Relaxed structures: Ta2PtPd

Biaxial strain was applied to Ta2PtPd in the (001) plane. Positive strain is tensile. Indices refer to the conventional cell of the ordered crystal (Cmmm). On the tetragonal axes of the simpler crystal in which Pd and Pt aren't told apart, (001) is of the type {100}. The atoms and the rest of the lattice relaxed, so that the only stress is the imposed one.

Ta2PtPd (Cmmm), relaxed in BLYP (VASP):
{"group": "Cmmm", "cell": {"a": 5.751, "b": 8.367, "c": 2.862}, "sites": [["Pd", "2c", 0, 0.5, 0.5], ["Pt", "2d", 0, 0, 0.5], ["Ta", "4e", 0.25, 0.25, 0]]}

Ta2PtPd (Cmmm), relaxed in BEEF-vdW (VASP):
{"group": "Cmmm", "cell": {"a": 5.675, "b": 8.26, "c": 2.826}, "sites": [["Pd", "2c", 0, 0.5, 0.5], ["Pt", "2d", 0, 0, 0.5], ["Ta", "4e", 0.25, 0.25, 0]]}

Ta2PtPd (Cmmm), relaxed in LAK (VASP):
{"group": "Cmmm", "cell": {"a": 5.691, "b": 8.312, "c": 2.836}, "sites": [["Pd", "2c", 0, 0.5, 0.5], ["Pt", "2d", 0, 0, 0.5], ["Ta", "4e", 0.25, 0.25, 0]]}

Ta2PtPd (Cmmm), relaxed in HSE06 (our DFT code):
{"group": "Cmmm", "cell": {"a": 5.569, "b": 8.204, "c": 2.805}, "sites": [["Pd", "2c", 0, 0.5, 0.5], ["Pt", "2d", 0, 0, 0.5], ["Ta", "4e", 0.25, 0.25, 0]]}

Ta2PtPd (Cmmm), relaxed in HSEsol (our DFT code):
{"group": "Cmmm", "cell": {"a": 5.527, "b": 8.151, "c": 2.782}, "sites": [["Pd", "2c", 0, 0.5, 0.5], ["Pt", "2d", 0, 0, 0.5], ["Ta", "4e", 0.25, 0.25, 0]]}

Ta2PtPd (Cmmm), relaxed in optB88-vdW (CP2K):
{"group": "Cmmm", "cell": {"a": 5.66, "b": 8.203, "c": 2.82}, "sites": [["Pd", "2c", 0, 0.5, 0.5], ["Pt", "2d", 0, 0, 0.5], ["Ta", "4e", 0.25, 0.25, 0]]}

Ta2PtPd (Cmmm), +0.5% biaxial strain in the (001) plane, relaxed in r2SCAN (our DFT code):
{"group": "Cmmm", "cell": {"a": 5.642, "b": 8.236, "c": 2.789}, "sites": [["Pd", "2c", 0, 0.5, 0.5], ["Pt", "2d", 0, 0, 0.5], ["Ta", "4e", 0.25, 0.25, 0]]}

Ta2PtPd (Cmmm), +0.5% biaxial strain in the (001) plane, relaxed in PBEsol (our DFT code):
{"group": "Cmmm", "cell": {"a": 5.616, "b": 8.181, "c": 2.775}, "sites": [["Pd", "2c", 0, 0.5, 0.5], ["Pt", "2d", 0, 0, 0.5], ["Ta", "4e", 0.25, 0.25, 0]]}

Ta2PtPd (Cmmm), +0.5% biaxial strain in the (001) plane, relaxed in BEEF-vdW (VASP):
{"group": "Cmmm", "cell": {"a": 5.704, "b": 8.301, "c": 2.818}, "sites": [["Pd", "2c", 0, 0.5, 0.5], ["Pt", "2d", 0, 0, 0.5], ["Ta", "4e", 0.25, 0.25, 0]]}

Ta2PtPd (Cmmm), +0.5% biaxial strain in the (001) plane, relaxed in LAK (VASP):
{"group": "Cmmm", "cell": {"a": 5.719, "b": 8.354, "c": 2.828}, "sites": [["Pd", "2c", 0, 0.5, 0.5], ["Pt", "2d", 0, 0, 0.5], ["Ta", "4e", 0.25, 0.25, 0]]}

Ta2PtPd (Cmmm), +0.5% biaxial strain in the (001) plane, relaxed in HSE06 (our DFT code):
{"group": "Cmmm", "cell": {"a": 5.597, "b": 8.245, "c": 2.796}, "sites": [["Pd", "2c", 0, 0.5, 0.5], ["Pt", "2d", 0, 0, 0.5], ["Ta", "4e", 0.25, 0.25, 0]]}

Ta2PtPd (Cmmm), +0.5% biaxial strain in the (001) plane, relaxed in HSEsol (our DFT code):
{"group": "Cmmm", "cell": {"a": 5.555, "b": 8.19, "c": 2.774}, "sites": [["Pd", "2c", 0, 0.5, 0.5], ["Pt", "2d", 0, 0, 0.5], ["Ta", "4e", 0.25, 0.25, 0]]}

Ta2PtPd (Cmmm), +0.5% biaxial strain in the (001) plane, relaxed in optB88-vdW (CP2K):
{"group": "Cmmm", "cell": {"a": 5.688, "b": 8.245, "c": 2.811}, "sites": [["Pd", "2c", 0, 0.5, 0.5], ["Pt", "2d", 0, 0, 0.5], ["Ta", "4e", 0.25, 0.25, 0]]}

Ta2PtPd (Cmmm), +1% biaxial strain in the (001) plane, relaxed in r2SCAN (our DFT code):
{"group": "Cmmm", "cell": {"a": 5.67, "b": 8.277, "c": 2.781}, "sites": [["Pd", "2c", 0, 0.5, 0.5], ["Pt", "2d", 0, 0, 0.5], ["Ta", "4e", 0.25, 0.25, 0]]}

Ta2PtPd (Cmmm), +1% biaxial strain in the (001) plane, relaxed in PBEsol (our DFT code):
{"group": "Cmmm", "cell": {"a": 5.644, "b": 8.222, "c": 2.767}, "sites": [["Pd", "2c", 0, 0.5, 0.5], ["Pt", "2d", 0, 0, 0.5], ["Ta", "4e", 0.25, 0.25, 0]]}

Ta2PtPd (Cmmm), +1% biaxial strain in the (001) plane, relaxed in BEEF-vdW (VASP):
{"group": "Cmmm", "cell": {"a": 5.732, "b": 8.343, "c": 2.81}, "sites": [["Pd", "2c", 0, 0.5, 0.5], ["Pt", "2d", 0, 0, 0.5], ["Ta", "4e", 0.25, 0.25, 0]]}

Ta2PtPd (Cmmm), +1% biaxial strain in the (001) plane, relaxed in LAK (VASP):
{"group": "Cmmm", "cell": {"a": 5.748, "b": 8.396, "c": 2.82}, "sites": [["Pd", "2c", 0, 0.5, 0.5], ["Pt", "2d", 0, 0, 0.5], ["Ta", "4e", 0.25, 0.25, 0]]}

Ta2PtPd (Cmmm), +1% biaxial strain in the (001) plane, relaxed in HSE06 (our DFT code):
{"group": "Cmmm", "cell": {"a": 5.625, "b": 8.286, "c": 2.789}, "sites": [["Pd", "2c", 0, 0.5, 0.5], ["Pt", "2d", 0, 0, 0.5], ["Ta", "4e", 0.25, 0.25, 0]]}

Ta2PtPd (Cmmm), +1% biaxial strain in the (001) plane, relaxed in HSEsol (our DFT code):
{"group": "Cmmm", "cell": {"a": 5.582, "b": 8.231, "c": 2.767}, "sites": [["Pd", "2c", 0, 0.5, 0.5], ["Pt", "2d", 0, 0, 0.5], ["Ta", "4e", 0.25, 0.25, 0]]}

Ta2PtPd (Cmmm), +1% biaxial strain in the (001) plane, relaxed in optB88-vdW (CP2K):
{"group": "Cmmm", "cell": {"a": 5.716, "b": 8.286, "c": 2.803}, "sites": [["Pd", "2c", 0, 0.5, 0.5], ["Pt", "2d", 0, 0, 0.5], ["Ta", "4e", 0.25, 0.25, 0]]}

Ta2PtPd (Cmmm), +1.5% biaxial strain in the (001) plane, relaxed in r2SCAN (our DFT code):
{"group": "Cmmm", "cell": {"a": 5.698, "b": 8.318, "c": 2.774}, "sites": [["Pd", "2c", 0, 0.5, 0.5], ["Pt", "2d", 0, 0, 0.5], ["Ta", "4e", 0.25, 0.25, 0]]}

Ta2PtPd (Cmmm), +1.5% biaxial strain in the (001) plane, relaxed in PBEsol (our DFT code):
{"group": "Cmmm", "cell": {"a": 5.672, "b": 8.262, "c": 2.76}, "sites": [["Pd", "2c", 0, 0.5, 0.5], ["Pt", "2d", 0, 0, 0.5], ["Ta", "4e", 0.25, 0.25, 0]]}

Ta2PtPd (Cmmm), +1.5% biaxial strain in the (001) plane, relaxed in BLYP (VASP):
{"group": "Cmmm", "cell": {"a": 5.837, "b": 8.493, "c": 2.836}, "sites": [["Pd", "2c", 0, 0.5, 0.5], ["Pt", "2d", 0, 0, 0.5], ["Ta", "4e", 0.25, 0.25, 0]]}

Ta2PtPd (Cmmm), +1.5% biaxial strain in the (001) plane, relaxed in BEEF-vdW (VASP):
{"group": "Cmmm", "cell": {"a": 5.76, "b": 8.384, "c": 2.803}, "sites": [["Pd", "2c", 0, 0.5, 0.5], ["Pt", "2d", 0, 0, 0.5], ["Ta", "4e", 0.25, 0.25, 0]]}

Ta2PtPd (Cmmm), +1.5% biaxial strain in the (001) plane, relaxed in LAK (VASP):
{"group": "Cmmm", "cell": {"a": 5.776, "b": 8.437, "c": 2.813}, "sites": [["Pd", "2c", 0, 0.5, 0.5], ["Pt", "2d", 0, 0, 0.5], ["Ta", "4e", 0.25, 0.25, 0]]}

Ta2PtPd (Cmmm), +1.5% biaxial strain in the (001) plane, relaxed in HSE06 (our DFT code):
{"group": "Cmmm", "cell": {"a": 5.653, "b": 8.327, "c": 2.783}, "sites": [["Pd", "2c", 0, 0.5, 0.5], ["Pt", "2d", 0, 0, 0.5], ["Ta", "4e", 0.25, 0.25, 0]]}

Ta2PtPd (Cmmm), +1.5% biaxial strain in the (001) plane, relaxed in HSEsol (our DFT code):
{"group": "Cmmm", "cell": {"a": 5.61, "b": 8.272, "c": 2.761}, "sites": [["Pd", "2c", 0, 0.5, 0.5], ["Pt", "2d", 0, 0, 0.5], ["Ta", "4e", 0.25, 0.25, 0]]}

Ta2PtPd (Cmmm), +1.5% biaxial strain in the (001) plane, relaxed in optB88-vdW (CP2K):
{"group": "Cmmm", "cell": {"a": 5.744, "b": 8.327, "c": 2.796}, "sites": [["Pd", "2c", 0, 0.5, 0.5], ["Pt", "2d", 0, 0, 0.5], ["Ta", "4e", 0.25, 0.25, 0]]}

Ta2PtPd (Cmmm), +1.5% biaxial strain in the (001) plane, other dimensions held, relaxed in r2SCAN (our DFT code):
{"group": "Cmmm", "cell": {"a": 5.698, "b": 8.318, "c": 2.797}, "sites": [["Pd", "2c", 0, 0.5, 0.5], ["Pt", "2d", 0, 0, 0.5], ["Ta", "4e", 0.25, 0.25, 0]]}

Ta2PtPd (Cmmm), +1.5% biaxial strain in the (001) plane, other dimensions held, relaxed in PBEsol (our DFT code):
{"group": "Cmmm", "cell": {"a": 5.672, "b": 8.262, "c": 2.783}, "sites": [["Pd", "2c", 0, 0.5, 0.5], ["Pt", "2d", 0, 0, 0.5], ["Ta", "4e", 0.25, 0.25, 0]]}

Ta2PtPd (Cmmm), +1.5% biaxial strain in the (001) plane, other dimensions held, relaxed in BEEF-vdW (VASP):
{"group": "Cmmm", "cell": {"a": 5.76, "b": 8.384, "c": 2.826}, "sites": [["Pd", "2c", 0, 0.5, 0.5], ["Pt", "2d", 0, 0, 0.5], ["Ta", "4e", 0.25, 0.25, 0]]}

Ta2PtPd (Cmmm), +1.5% biaxial strain in the (001) plane, other dimensions held, relaxed in LAK (VASP):
{"group": "Cmmm", "cell": {"a": 5.776, "b": 8.437, "c": 2.836}, "sites": [["Pd", "2c", 0, 0.5, 0.5], ["Pt", "2d", 0, 0, 0.5], ["Ta", "4e", 0.25, 0.25, 0]]}

Ta2PtPd (Cmmm), +1.5% biaxial strain in the (001) plane, other dimensions held, relaxed in HSE06 (our DFT code):
{"group": "Cmmm", "cell": {"a": 5.653, "b": 8.327, "c": 2.805}, "sites": [["Pd", "2c", 0, 0.5, 0.5], ["Pt", "2d", 0, 0, 0.5], ["Ta", "4e", 0.25, 0.25, 0]]}

Ta2PtPd (Cmmm), +1.5% biaxial strain in the (001) plane, other dimensions held, relaxed in HSEsol (our DFT code):
{"group": "Cmmm", "cell": {"a": 5.61, "b": 8.272, "c": 2.782}, "sites": [["Pd", "2c", 0, 0.5, 0.5], ["Pt", "2d", 0, 0, 0.5], ["Ta", "4e", 0.25, 0.25, 0]]}

Ta2PtPd (Cmmm), +1.5% biaxial strain in the (001) plane, other dimensions held, relaxed in optB88-vdW (CP2K):
{"group": "Cmmm", "cell": {"a": 5.744, "b": 8.327, "c": 2.82}, "sites": [["Pd", "2c", 0, 0.5, 0.5], ["Pt", "2d", 0, 0, 0.5], ["Ta", "4e", 0.25, 0.25, 0]]}
